Crystal record: AgCu3V4O12 (Immm)

The starting structure is Crystallography Open Database 4337057.

Method
VASP relaxed the atoms and the lattice in PBE+U, with PBE PAW potentials (O, V_pv, Cu, Ag), a 520 eV cutoff, Gaussian smearing of 0.05 eV, U = 3.25 eV on V d and 4×4×4 k-points along the computed cell's own vectors. r2SCAN was run once at that geometry, with no U, from the same starting spins. The spins are collinear and spin–orbit coupling is left out, so no moment has an orbital part. An atom's moment is the part within a sphere round it, so the atoms' moments needn't add up to the cell's. In a test, such moments on V to Ni lay typically 0.2 to 0.4 μB from measured ordered moments. In a test, a search of spin orders like the one below ended with antiparallel spins for three in four known antiferromagnets, and with parallel ones for seven in eight ferromagnets.

Computing times, on virtual CPUs of a shared server
Method | k-points | Work | Runs | Total CPU time
PBE+U (VASP) | 4×4×4 | 1 cell of 20 atoms, relaxed | 10 | 5.7 h
r2SCAN (VASP) | 4×4×4 | 1 cell of 20 atoms, fixed geometry | 1 | 60 min
A total includes any relaxation, mostly from another method's geometry, and further runs for band edges, spin states, other properties or references, whose cells and meshes can differ.

In a metal, r2SCAN tends to overstate moments. The PBE+U formation energy is against the pure elements, each relaxed by the same method but with no U on V. It includes the fitted corrections of Wang et al. (2021) that the Materials Project uses: −0.687 eV for each O and −1.700 eV for each V. In a test on known compounds, such values lay typically 0.05 eV per atom from measured enthalpies, and over 0.18 in one case of ten. It doesn't show whether the crystal is stable against other compounds.

Structure
The crystal is orthorhombic (Immm). Its 20-atom cell in JSON:
{"lattice_angstrom": [[-3.708, 3.6661, 3.7048], [3.708, -3.6661, 3.7048], [3.708, 3.6661, -3.7048]], "species": ["O", "O", "O", "O", "O", "O", "O", "O", "O", "O", "O", "O", "V", "V", "V", "V", "Cu", "Cu", "Cu", "Ag"], "fractional": [[0.1795, 0.3145, 0.494], [0.8205, 0.6855, 0.506], [0.8205, 0.3145, 0.135], [0.1795, 0.6855, 0.865], [0.493, 0.1805, 0.3125], [0.507, 0.8195, 0.6875], [0.132, 0.8195, 0.3125], [0.868, 0.1805, 0.6875], [0.307, 0.4868, 0.1798], [0.693, 0.5132, 0.8202], [0.307, 0.1273, 0.8202], [0.693, 0.8727, 0.1798], [0.5, 0.5, 0.5], [0.0, 0.0, 0.5], [0.5, 0.0, 0.0], [0.0, 0.5, 0.0], [0.0, 0.5, 0.5], [0.5, 0.0, 0.5], [0.5, 0.5, 0.0], [0.0, 0.0, 0.0]]}

Spin moments in μB, in the same order of atoms:
PBE+U: −0.05 −0.05 0.04 0.04 0.00 0.00 0.00 0.00 0.00 0.00 0.00 0.00 1.11 1.11 −1.08 −1.08 0.00 −0.02 0.01 0.00
r2SCAN: 0.04 0.04 −0.04 −0.04 0.00 0.00 0.00 0.00 0.00 0.00 0.00 0.00 −0.78 −0.78 0.77 0.77 −0.01 0.00 0.04 0.00

Results
Net spin moment of the 20-atom cell: PBE+U gives 0.01 μB, r2SCAN gives 0.02 μB
Formation energy: PBE+U gives −1.759 eV/atom
Volume: PBE+U gives 10.07 Å³ per atom

In PBE+U the state given has antiparallel spins that cancel, and no gap or one of under 0.1 eV. Its spins started with sizes of 3 μB on V. The crystal was first relaxed from a start with parallel spins, and two other patterns of signs were then tried at that geometry. The lower lay 60 meV per atom of V below the first state, so it was relaxed in its turn and is the one given. The first had parallel spins, with a net moment of 2.54 μB for this cell. An order that wasn't tried may lie lower. The relaxation kept the symmetry of the atoms and their starting spins. Any distortions of under 0.02 Å were then averaged out. The crystal started in the space group Im-3 and ended in Immm. That change may belong to this one state at 0 K, and need not be seen in a sample.